Relaxed structures: RhCoNiAl3

Films of RhCoNiAl3 with (110) faces were cut to different thicknesses. Each has the bulk's composition, and bare surfaces. The in-plane lattice was held at the bulk's, and all atoms relaxed.

The (110) surface of RhCoNiAl3 (P4mm), 4.1 Å film, spin-polarized, relaxed in PBEsol (VASP):
12
Lattice="8.5693 0 0 0 4.1137 0 0 0 15.057" pbc="T T F"
Al 1.495 0 6.447
Al 4.248 0 6.41
Al 7.114 0 6.441
Rh 8.568 2.057 6.524
Co 2.911 2.057 6.621
Ni 5.656 2.057 6.643
Co 2.911 0 8.436
Ni 5.656 0 8.414
Rh 8.568 0 8.533
Al 1.495 2.057 8.61
Al 4.248 2.057 8.647
Al 7.114 2.057 8.616

The (110) surface of RhCoNiAl3 (P4mm), 6.2 Å film, spin-polarized, relaxed in PBEsol (VASP):
18
Lattice="8.5693 0 0 0 4.1137 0 0 0 17.114" pbc="T T F"
Al 1.522 0 6.438
Al 4.26 0 6.439
Al 7.077 0 6.398
Rh 8.563 2.057 6.538
Co 2.912 2.057 6.626
Ni 5.659 2.057 6.631
Co 2.904 0 8.557
Ni 5.679 0 8.557
Rh 8.555 0 8.557
Al 1.501 2.057 8.557
Al 4.249 2.057 8.557
Al 7.104 2.057 8.557
Co 2.912 2.057 10.488
Ni 5.659 2.057 10.483
Rh 8.563 2.057 10.576
Al 1.522 0 10.676
Al 4.26 0 10.675
Al 7.077 0 10.716

The (110) surface of RhCoNiAl3 (P4mm), 8.2 Å film, spin-polarized, relaxed in PBEsol (VASP):
24
Lattice="8.5693 0 0 0 4.1137 0 0 0 19.171" pbc="T T F"
Al 1.526 0 6.423
Al 7.083 0 6.389
Al 4.252 0 6.456
Rh 8.56 2.057 6.529
Co 2.927 2.057 6.635
Ni 5.65 2.057 6.617
Al 1.507 2.057 8.541
Al 7.095 2.057 8.526
Co 2.894 0 8.597
Ni 5.682 0 8.59
Rh 8.558 0 8.572
Al 4.25 2.057 8.573
Al 1.507 0 10.63
Al 4.25 0 10.598
Al 7.095 0 10.645
Co 2.894 2.057 10.574
Ni 5.682 2.057 10.581
Rh 8.558 2.057 10.599
Co 2.927 0 12.536
Ni 5.65 0 12.554
Rh 8.56 0 12.642
Al 1.526 2.057 12.748
Al 4.252 2.057 12.716
Al 7.083 2.057 12.782
